Relaxed structures: Sr3In4Ge2

Films of Sr3In4Ge2 with (010) faces were cut to different thicknesses. Each has the bulk's composition, and bare surfaces. Indices refer to the conventional cell of the ordered crystal (C2/m). The in-plane lattice was held at the bulk's, and all atoms relaxed.

Sr3In4Ge2 (C2/m), relaxed in PBEsol:
{"group": "C2/m", "cell": {"a": 11.984, "b": 4.628, "c": 9.388, "beta": 108.14}, "sites": [["Ge", "4i", 0.1163, 0.5, 0.2829], ["In", "4i", 0.007, 0, 0.3437], ["In", "4i", 0.2481, 0, 0.9102], ["Sr", "2a", 0, 0, 0], ["Sr", "4i", 0.1869, 0.5, 0.6373]]}

The (010) surface of Sr3In4Ge2 (C2/m), 4.6 Å film, relaxed in r2SCAN:
18
Lattice="9.4474 0.1168 0 -3.6618 11.6514 0 0 0 15.3084" pbc="T T F"
Sr 5.348 2.309 6.171
Sr 0.438 9.459 6.171
In 0.106 3.109 6.432
In 5.68 8.659 6.432
In 1.453 5.84 6.627
In 4.332 5.928 6.627
Ge 2.375 1.569 6.653
Ge 3.411 10.199 6.653
Sr -1.831 5.826 7.311
Sr 0 0 7.998
In 6.163 0.102 8.681
Ge 5.241 4.374 8.655
Ge 0.544 7.395 8.655
In -0.378 11.666 8.681
In 7.511 2.834 8.876
In -1.725 8.935 8.876
Sr 2.269 3.633 9.138
Sr 3.517 8.135 9.138

The (010) surface of Sr3In4Ge2 (C2/m), 4.6 Å film, relaxed in PBEsol:
18
Lattice="9.3873 0.0204 0 -3.7539 11.3802 0 0 0 15.3084" pbc="T T F"
Sr 5.356 2.08 6.237
Sr 0.277 9.321 6.237
In 0.06 2.93 6.431
In 1.39 5.674 6.434
In 4.243 5.726 6.434
In 5.573 8.47 6.431
Ge 2.362 1.425 6.725
Ge 3.272 9.976 6.725
Sr -1.877 5.69 7.064
Sr 0 0 8.244
Ge 5.148 4.286 8.584
Ge 0.485 7.115 8.584
In 6.12 0.036 8.874
In 7.45 2.78 8.878
In -1.817 8.62 8.878
In -0.487 11.364 8.874
Sr 2.154 3.631 9.071
Sr 3.479 7.77 9.071

The (010) surface of Sr3In4Ge2 (C2/m), 6.9 Å film, relaxed in r2SCAN:
27
Lattice="9.4474 0.1168 0 -3.6618 11.6514 0 0 0 17.6168" pbc="T T F"
Sr 5.588 1.976 6.346
Sr 0.198 9.792 6.346
Ge 2.406 1.306 6.413
In 0.189 2.87 6.36
In 5.597 8.898 6.36
Ge 3.38 10.462 6.413
Sr -1.831 5.826 6.733
In 4.36 5.77 6.666
In 1.426 5.998 6.666
Sr 0 0 8.808
In 3.252 0.312 8.808
In 7.85 2.938 8.808
Sr 2.515 3.566 8.808
Ge 5.57 4.418 8.808
Ge 0.215 7.35 8.808
Sr 3.27 8.203 8.808
In -2.065 8.831 8.808
In 2.534 11.456 8.808
Sr -1.831 5.826 10.884
In 4.36 5.77 10.951
In 1.426 5.998 10.951
Ge 2.406 1.306 11.203
Ge 3.38 10.462 11.203
Sr 5.588 1.976 11.271
In 0.189 2.87 11.257
In 5.597 8.898 11.257
Sr 0.198 9.792 11.271

The (010) surface of Sr3In4Ge2 (C2/m), 6.9 Å film, relaxed in PBEsol:
27
Lattice="9.3873 0.0204 0 -3.7539 11.3802 0 0 0 17.6168" pbc="T T F"
Ge 2.322 1.218 6.412
Sr 5.466 1.912 6.372
In 0.097 2.78 6.361
In 5.537 8.621 6.361
Sr 0.167 9.488 6.372
Ge 3.312 10.182 6.412
In 4.266 5.499 6.541
In 1.367 5.901 6.541
Sr -1.877 5.69 6.737
Sr 0 0 8.808
In 3.233 0.279 8.808
In 7.707 2.771 8.808
Sr 2.349 3.526 8.808
Ge 5.441 4.294 8.808
Ge 0.192 7.107 8.808
Sr 3.284 7.875 8.808
In -2.073 8.63 8.808
In 2.4 11.121 8.808
Sr -1.877 5.69 10.88
In 4.266 5.499 11.076
In 1.367 5.901 11.076
Ge 2.322 1.218 11.205
Sr 5.466 1.912 11.245
Sr 0.167 9.488 11.245
Ge 3.312 10.182 11.205
In 0.097 2.78 11.255
In 5.537 8.621 11.255

The (010) surface of Sr3In4Ge2 (C2/m), 9.2 Å film, relaxed in r2SCAN:
36
Lattice="9.4474 0.1168 0 -3.6618 11.6514 0 0 0 19.9251" pbc="T T F"
In 4.345 5.573 6.209
In 1.44 6.196 6.209
Sr 5.457 2.145 6.337
In 0.239 3.016 6.33
In 5.547 8.752 6.33
Sr 0.328 9.623 6.337
Ge 2.357 1.394 6.461
Ge 3.429 10.374 6.461
Sr -1.831 5.826 6.662
Sr 0 0 8.647
Ge 5.446 4.648 8.743
Ge 0.34 7.12 8.743
In 3.227 0.301 8.783
In 7.69 3.004 8.757
Sr 2.315 3.812 8.849
Sr 3.47 7.956 8.849
In -1.905 8.764 8.757
In 2.559 11.467 8.783
Sr 5.301 2.13 11.076
In 4.39 5.642 11.142
In 1.396 6.126 11.142
Sr 0.484 9.638 11.076
Ge 2.171 1.295 11.182
In -0.074 2.938 11.168
In 5.859 8.83 11.168
Ge 3.615 10.474 11.182
Sr -1.831 5.826 11.279
Sr 0 0 13.263
Ge 5.26 4.548 13.464
Ge 0.526 7.22 13.464
In 7.378 2.926 13.595
Sr 2.159 3.797 13.588
Sr 3.626 7.971 13.588
In -1.592 8.842 13.595
In 3.271 0.37 13.716
In 2.514 11.398 13.716

The (010) surface of Sr3In4Ge2 (C2/m), 9.2 Å film, relaxed in PBEsol:
36
Lattice="9.3873 0.0204 0 -3.7539 11.3802 0 0 0 19.9251" pbc="T T F"
In 4.261 5.4 6.226
In 1.372 6.001 6.226
Sr 5.391 2.03 6.357
In 0.183 2.933 6.356
In 5.451 8.467 6.356
Sr 0.242 9.371 6.357
Ge 2.305 1.281 6.46
Ge 3.329 10.12 6.46
Sr -1.877 5.69 6.648
Sr 0 0 8.689
Ge 5.365 4.503 8.74
Ge 0.268 6.898 8.74
In 3.209 0.235 8.793
In 7.61 2.854 8.759
Sr 2.263 3.669 8.848
Sr 3.37 7.732 8.848
In -1.977 8.547 8.759
In 2.425 11.165 8.793
Sr 5.247 2.042 11.078
In 4.302 5.475 11.132
In 1.332 5.926 11.132
Sr 0.386 9.359 11.078
Ge 2.145 1.208 11.185
In -0.1 2.857 11.166
Sr -1.877 5.69 11.236
In 5.733 8.544 11.166
Ge 3.488 10.193 11.185
Sr 0 0 13.278
Ge 5.206 4.429 13.465
Ge 0.428 6.971 13.465
In 7.328 2.777 13.569
Sr 2.119 3.681 13.568
Sr 3.514 7.72 13.568
In -1.694 8.623 13.569
In 3.249 0.311 13.699
In 2.384 11.09 13.699
